Relaxed structures: Ta3Se2

In Ta3Se2, a fraction x of the Ta atoms was replaced by V. Every composition used one cell of 10 atoms with 6 of these sites, and the atoms and the lattice relaxed.

Ta3Se2 (I4/mmm), relaxed in r2SCAN+rVV10 (our DFT code):
{"group": "I4/mmm", "cell": {"a": 3.373, "c": 16.925}, "sites": [["Se", "4e", 0, 0, 0.1659], ["Ta", "2a", 0, 0, 0], ["Ta", "4e", 0, 0, 0.4078]]}

Ta3Se2 (I4/mmm), relaxed in rVV10 (our DFT code):
{"group": "I4/mmm", "cell": {"a": 3.416, "c": 17.268}, "sites": [["Se", "4e", 0, 0, 0.1665], ["Ta", "2a", 0, 0, 0], ["Ta", "4e", 0, 0, 0.4093]]}

Ta3Se2 (I4/mmm), relaxed in vdW-DF3-opt1 (Quantum ESPRESSO):
{"group": "I4/mmm", "cell": {"a": 3.37, "c": 16.775}, "sites": [["Se", "4e", 0, 0, 0.1678], ["Ta", "2a", 0, 0, 0], ["Ta", "4e", 0, 0, 0.4077]]}

Ta5VSe4 (Cmmm), relaxed in rVV10 (our DFT code):
{"group": "Cmmm", "cell": {"a": 4.795, "b": 17.104, "c": 4.796}, "sites": [["Se", "4i", 0, 0.1629, 0], ["Se", "4j", 0, 0.3327, 0.5], ["Ta", "2c", 0, 0.5, 0.5], ["Ta", "4i", 0, 0.4113, 0], ["Ta", "4j", 0, 0.0888, 0.5], ["V", "2a", 0, 0, 0]]}

Ta3V3Se4 (Amm2), relaxed in rVV10 (our DFT code):
{"group": "Amm2", "cell": {"a": 4.681, "b": 4.681, "c": 17.062}, "sites": [["Se", "2a", 0, 0, 0.1619], ["Se", "2a", 0, 0, 0.8351], ["Se", "2b", 0.5, 0, 0.3352], ["Se", "2b", 0.5, 0, 0.662], ["Ta", "2a", 0, 0, 0.0018], ["Ta", "2a", 0, 0, 0.4074], ["Ta", "2b", 0.5, 0, 0.5018], ["V", "2a", 0, 0, 0.591], ["V", "2b", 0.5, 0, 0.0921], ["V", "2b", 0.5, 0, 0.9116]]}

Ta3V3Se4 (Amm2), relaxed in vdW-DF3-opt1 (Quantum ESPRESSO):
{"group": "Amm2", "cell": {"a": 4.612, "b": 4.612, "c": 16.634}, "sites": [["Se", "2a", 0, 0, 0.166], ["Se", "2a", 0, 0, 0.8369], ["Se", "2b", 0.5, 0, 0.3368], ["Se", "2b", 0.5, 0, 0.6659], ["Ta", "2a", 0, 0, 0.5935], ["Ta", "2a", 0, 0, 0.9982], ["Ta", "2b", 0.5, 0, 0.4982], ["V", "2a", 0, 0, 0.4078], ["V", "2b", 0.5, 0, 0.0899], ["V", "2b", 0.5, 0, 0.9067]]}

TaV5Se4 (Cmmm), relaxed in rVV10 (our DFT code):
{"group": "Cmmm", "cell": {"a": 4.573, "b": 16.849, "c": 4.572}, "sites": [["Se", "4i", 0, 0.1576, 0], ["Se", "4j", 0, 0.3374, 0.5], ["Ta", "2c", 0, 0.5, 0.5], ["V", "2a", 0, 0, 0], ["V", "4i", 0, 0.4121, 0], ["V", "4j", 0, 0.0879, 0.5]]}

V3Se2 (I4/mmm), relaxed in r2SCAN+rVV10 (our DFT code):
{"group": "I4/mmm", "cell": {"a": 3.159, "c": 16.384}, "sites": [["Se", "4e", 0, 0, 0.158], ["V", "2a", 0, 0, 0], ["V", "4e", 0, 0, 0.4137]]}

V3Se2 (I4/mmm), relaxed in vdW-DF3-opt1 (Quantum ESPRESSO):
{"group": "I4/mmm", "cell": {"a": 3.148, "c": 16.303}, "sites": [["Se", "4e", 0, 0, 0.1591], ["V", "2a", 0, 0, 0], ["V", "4e", 0, 0, 0.4148]]}
